Relaxed structures: Hf2Sn2S7Te

One point defect at a time was put into Hf2Sn2S7Te: S vacancy (site 3 of 5); Te interstitial. The perfect cell has 24 atoms. Its lattice was held, and the atoms relaxed.

Hf2Sn2S7Te (Cm), relaxed in PBEsol (VASP):
{"group": "Cm", "cell": {"a": 12.734, "b": 7.338, "c": 7.325, "beta": 123.29}, "sites": [["Hf", "4b", 0.1293, 0.2594, 0.5999], ["S", "2a", 0.1143, 0.5, 0.3536], ["S", "2a", 0.1388, 0.5, 0.8624], ["S", "2a", 0.1443, 0, 0.3956], ["S", "4b", 0.3667, 0.2401, 0.8781], ["S", "4b", 0.3896, 0.2471, 0.3988], ["Sn", "2a", 0.35, 0, 0.1206], ["Sn", "2a", 0.3968, 0, 0.6567], ["Te", "2a", 0.0845, 0, 0.8574]]}

A neutral S vacancy (site 3 of 5) in Hf2Sn2S7Te (Cm), 24-atom cell, relaxed in r2SCAN (VASP):
23
Lattice="0 -7.4719 0 -6.4304 3.7359 -0.1043 1.9472 3.7359 -12.3024" pbc="T T T"
S -2.937 1.858 -11.758
S -2.937 5.614 -11.758
Te 0.261 3.736 -11.255
Sn -4.662 3.736 -10.701
Hf -1.585 -1.953 -9.687
Hf -1.585 1.953 -9.687
S -2.579 0 -8.698
S 0.594 -1.79 -8.572
S 0.594 1.79 -8.572
S -2.841 3.736 -8.64
Sn 0.285 0 -6.841
S -0.991 -1.737 -5.408
S -0.991 1.737 -5.408
S -4.523 0 -5.335
Te -3.913 3.736 -5.329
Sn -2.275 0 -4.069
Hf -5.52 -1.786 -3.763
Hf -5.52 1.786 -3.763
S -3.25 -1.781 -2.511
S -3.25 1.781 -2.511
S -0.078 0 -2.429
S 0.038 -3.736 -2.223
Sn -3.775 0 -0.773

A neutral S vacancy (site 3 of 5) in Hf2Sn2S7Te (Cm), 24-atom cell, relaxed in PBEsol (VASP):
23
Lattice="0 -7.3376 0 -6.366 3.6688 -0.1179 1.9002 3.6688 -12.2137" pbc="T T T"
S -2.907 1.771 -11.674
S -2.907 5.566 -11.674
Te 0.263 3.669 -11.156
Sn -4.637 3.669 -10.659
Hf -1.598 -1.911 -9.605
Hf -1.598 1.911 -9.605
S 0.616 -1.793 -8.566
S 0.616 1.793 -8.566
S -2.558 0 -8.52
S -2.854 3.669 -8.54
Sn 0.304 0 -6.82
S -0.991 -1.741 -5.404
S -4.573 0 -5.355
S -0.991 1.741 -5.404
Te -3.843 3.669 -5.259
Sn -2.321 0 -4.119
Hf -5.507 -1.767 -3.736
Hf -5.507 1.767 -3.736
S -3.23 -1.795 -2.541
S -3.23 1.795 -2.541
S -0.156 0 -2.39
S 0.074 -3.669 -2.115
Sn -3.724 0 -0.797

A neutral Te interstitial in Hf2Sn2S7Te (Cm), 24-atom cell, relaxed in r2SCAN (VASP):
25
Lattice="0 -7.4719 0 -6.4304 3.7359 -0.1043 1.9472 3.7359 -12.3024" pbc="T T T"
S -3.311 1.908 -11.544
Te 0.113 3.736 -11.53
S -3.311 5.564 -11.544
S -0.381 0 -11.441
Sn -4.527 3.736 -10.056
Hf -1.353 -1.811 -9.861
Hf -1.353 1.811 -9.861
S -2.343 3.736 -8.6
S 0.794 -1.871 -8.549
S 0.794 1.871 -8.549
S -2.225 0 -8.396
Sn 0.071 0 -6.933
Te -4.011 3.736 -5.467
S -1.013 -1.841 -5.448
S -4.545 0 -5.429
S -1.013 1.841 -5.448
Sn -2.287 0 -4.164
Hf -5.551 -1.771 -3.942
Hf -5.551 1.771 -3.942
S -3.365 -1.87 -2.487
S -3.365 1.87 -2.487
S -0.069 0 -2.44
S 0.063 -3.736 -2.274
Te -4.365 -3.736 -0.93
Sn -4.155 0 -0.823

A neutral Te interstitial in Hf2Sn2S7Te (Cm), 24-atom cell, relaxed in PBEsol (VASP):
25
Lattice="0 -7.3376 0 -6.366 3.6688 -0.1179 1.9002 3.6688 -12.2137" pbc="T T T"
S -3.308 1.858 -11.469
S -3.308 5.479 -11.469
S -0.436 0 -11.376
Te 0.146 3.669 -11.387
Sn -4.55 3.669 -10.028
Hf -1.393 -1.774 -9.77
Hf -1.393 1.774 -9.77
S 0.771 -1.893 -8.501
S 0.771 1.893 -8.501
S -2.409 3.669 -8.512
S -2.225 0 -8.282
Sn 0.136 0 -6.875
S -0.995 -1.856 -5.447
S -4.541 0 -5.442
S -0.995 1.856 -5.447
Te -3.904 3.669 -5.384
Sn -2.28 0 -4.224
Hf -5.515 -1.741 -3.908
Hf -5.515 1.741 -3.908
S -3.309 -1.852 -2.518
S -3.309 1.852 -2.518
S -0.167 0 -2.421
S 0.075 -3.669 -2.213
Te -4.359 -3.669 -0.976
Sn -4.042 0 -0.816
